Relaxed structures: Sn2Si3C4Ge

In Sn2Si3C4Ge, one C atom in 12 (site 3 of 4) was replaced by B, N or P. All runs used one cell of 30 atoms, in which the atoms and the lattice relaxed.

Sn2Si3C4Ge (Cm), relaxed in PBEsol:
{"group": "Cm", "cell": {"a": 5.875, "b": 3.394, "c": 14.504, "beta": 97.7}, "sites": [["C", "2a", 0.0939, 0.5, 0.7825], ["C", "2a", 0.2051, 0, 0.6153], ["C", "2a", 0.3017, 0.5, 0.4047], ["C", "2a", 0.4977, 0.5, 0.9936], ["Ge", "2a", 0.3983, 0, 0.1943], ["Si", "2a", 0.0512, 0.5, 0.6535], ["Si", "2a", 0.2589, 0.5, 0.2761], ["Si", "2a", 0.3428, 0, 0.0287], ["Sn", "2a", 0.1543, 0, 0.4625], ["Sn", "2a", 0.446, 0.5, 0.8387]]}

B substituting for C (site 3 of 4) in Sn2Si3C4Ge (Cm), 1 in 12, relaxed in r2SCAN:
30
Lattice="-5.1363 -2.9654 0.0001 5.1363 -2.9655 0 1.712 0.9884 14.4034" pbc="T T T"
Si 0 -3.957 0.43
Si -1.709 -0.987 0.438
Si 1.709 -0.987 0.43
Ge 0 -3.966 2.817
Ge -1.702 -0.982 2.822
Ge 1.702 -0.983 2.817
Si -3.41 -1.969 3.97
Si 0.001 -1.994 3.97
Si 3.41 -1.968 3.97
C -3.411 -1.969 5.795
C 0.001 -1.993 5.796
C 3.41 -1.968 5.796
Sn 0 0 6.643
Sn -1.712 -2.965 6.671
Sn 1.712 -2.966 6.671
C -1.712 -2.965 8.875
C 1.712 -2.966 8.875
B 0 0 8.852
Si -0.001 -3.92 9.403
Si -1.741 -1.005 9.403
Si 1.741 -1.006 9.403
C -0.001 -3.932 11.298
C -1.731 -0.999 11.298
C 1.731 -1 11.298
Sn -3.435 -1.983 12.056
Sn 0 -1.965 12.06
Sn 3.435 -1.983 12.06
C -3.43 -1.98 14.308
C 0 -1.97 14.316
C 3.43 -1.98 14.316

B substituting for C (site 3 of 4) in Sn2Si3C4Ge (Cm), 1 in 12, relaxed in PBEsol:
30
Lattice="-5.1133 -2.9521 0 5.1133 -2.9522 0 1.7043 0.984 14.4123" pbc="T T T"
Si 0 -3.94 0.41
Si -1.701 -0.982 0.418
Si 1.701 -0.982 0.41
Ge 0 -3.952 2.801
Ge -1.69 -0.976 2.807
Ge 1.691 -0.976 2.801
Si -3.391 -1.958 3.986
Si 0.001 -1.989 3.987
Si 3.391 -1.957 3.987
C -3.395 -1.96 5.813
C 0.001 -1.986 5.813
C 3.394 -1.959 5.813
Sn -1.705 -2.952 6.691
Sn 1.705 -2.953 6.691
Sn 0 0 6.658
C -1.705 -2.952 8.887
C 1.705 -2.952 8.887
B 0 0 8.862
Si -0.001 -3.9 9.407
Si -1.735 -1.002 9.407
Si 1.735 -1.003 9.407
C -0.001 -3.914 11.302
C -1.723 -0.995 11.302
C 1.723 -0.996 11.302
Sn -3.42 -1.975 12.063
Sn 0 -1.955 12.067
Sn 3.42 -1.975 12.067
C -3.415 -1.971 14.31
C 0 -1.962 14.319
C 3.414 -1.971 14.319

N substituting for C (site 3 of 4) in Sn2Si3C4Ge (Cm), 1 in 12, relaxed in r2SCAN:
30
Lattice="-5.145 -2.9705 0.0005 5.1435 -2.9678 -0.0002 1.7141 0.9896 14.2532" pbc="T T T"
Si -0.001 -3.958 0.45
Si -1.716 -0.99 0.444
Si 1.715 -0.989 0.45
Ge -0.002 -3.957 2.816
Ge -1.718 -0.992 2.814
Ge 1.716 -0.991 2.816
Si -3.433 -1.982 3.907
Si -0.001 -1.974 3.907
Si 3.433 -1.982 3.907
C -3.433 -1.982 5.769
C -0.001 -1.978 5.77
C 3.43 -1.98 5.77
Sn -1.716 -2.97 6.563
Sn 1.714 -2.969 6.563
Sn 0 0 6.566
C -1.717 -2.973 8.759
C 1.711 -2.968 8.759
N 0.007 0.004 8.762
Si 0 -3.904 9.305
Si -1.77 -1.022 9.304
Si 1.763 -1.016 9.304
C -0.002 -3.962 11.145
C -1.714 -0.99 11.144
C 1.712 -0.988 11.145
Sn -3.433 -1.982 11.947
Sn -0.001 -1.976 11.946
Sn 3.431 -1.981 11.945
C -3.428 -1.979 14.173
C -0.001 -1.983 14.172
C 3.426 -1.978 14.171

N substituting for C (site 3 of 4) in Sn2Si3C4Ge (Cm), 1 in 12, relaxed in PBEsol:
30
Lattice="-5.1058 -2.9478 -0.0041 5.1033 -2.9436 0.0021 1.7106 0.9876 14.3243" pbc="T T T"
Si -0.002 -3.929 0.418
Si -1.702 -0.983 0.414
Si 1.7 -0.981 0.42
Ge 0.001 -3.925 2.795
Ge -1.7 -0.981 2.793
Ge 1.705 -0.98 2.797
Si -3.402 -1.964 3.951
Si 0.002 -1.958 3.952
Si 3.408 -1.963 3.954
C -3.401 -1.963 5.803
C 0.003 -1.963 5.805
C 3.405 -1.96 5.807
Sn -1.699 -2.944 6.618
Sn 1.704 -2.943 6.62
Sn 0.003 0.002 6.618
C -1.697 -2.946 8.81
C 1.704 -2.94 8.812
N 0.012 0.007 8.828
Si 0.006 -3.879 9.353
Si -1.738 -1.003 9.35
Si 1.747 -0.999 9.355
C 0.004 -3.927 11.194
C -1.694 -0.978 11.192
C 1.705 -0.977 11.196
Sn -3.399 -1.963 12.002
Sn 0.005 -1.958 12.005
Sn 3.41 -1.96 12.008
C -3.395 -1.96 14.229
C 0.007 -1.96 14.232
C 3.409 -1.957 14.234

P substituting for C (site 3 of 4) in Sn2Si3C4Ge (Cm), 1 in 12, relaxed in r2SCAN:
30
Lattice="-5.21 -3.008 0.0005 5.2089 -3.006 -0.0002 1.7355 1.002 14.3734" pbc="T T T"
Si 0 -4.014 0.462
Si -1.732 -1 0.463
Si 1.733 -0.999 0.462
Ge -0.001 -4.037 2.828
Ge -1.715 -0.99 2.83
Ge 1.713 -0.989 2.827
Si -3.441 -1.987 3.882
Si -0.001 -2.042 3.881
Si 3.44 -1.986 3.88
C -0.001 -2.051 5.759
C -3.435 -1.983 5.76
C 3.432 -1.981 5.758
Sn -0.001 -0.001 6.334
Sn -1.738 -3.008 6.607
Sn 1.735 -3.007 6.606
P -0.002 -0.001 8.808
C -1.739 -3.008 8.856
C 1.735 -3.008 8.856
Si -0.002 -3.758 9.465
Si -1.953 -1.128 9.464
Si 1.953 -1.129 9.464
C -0.002 -3.973 11.302
C -1.769 -1.021 11.302
C 1.767 -1.022 11.301
Sn -3.497 -2.019 12.093
Sn -0.001 -1.978 12.098
Sn 3.495 -2.018 12.097
C -3.479 -2.008 14.308
C -0.001 -1.999 14.317
C 3.477 -2.007 14.317

P substituting for C (site 3 of 4) in Sn2Si3C4Ge (Cm), 1 in 12, relaxed in PBEsol:
30
Lattice="-5.1853 -2.9938 -0.0008 5.1836 -2.9908 0.0004 1.7299 0.9988 14.3863" pbc="T T T"
Si -0.001 -3.994 0.437
Si -1.724 -0.996 0.442
Si 1.724 -0.995 0.438
Ge -0.001 -4.024 2.809
Ge -1.698 -0.98 2.812
Ge 1.699 -0.98 2.809
Si -3.417 -1.973 3.902
Si 0 -2.04 3.903
Si 3.417 -1.97 3.903
C -3.414 -1.971 5.775
C 0 -2.045 5.776
C 3.413 -1.968 5.776
Sn 0 0 6.351
Sn -1.728 -2.992 6.631
Sn 1.728 -2.992 6.631
P 0 0 8.826
C -1.728 -2.992 8.867
C 1.728 -2.992 8.867
Si 0 -3.735 9.471
Si -1.946 -1.124 9.471
Si 1.949 -1.123 9.472
C -0.001 -3.955 11.31
C -1.757 -1.014 11.31
C 1.758 -1.014 11.31
Sn -3.478 -2.008 12.101
Sn 0.001 -1.969 12.107
Sn 3.479 -2.006 12.107
C -3.461 -1.998 14.313
C 0.001 -1.987 14.325
C 3.463 -1.996 14.326
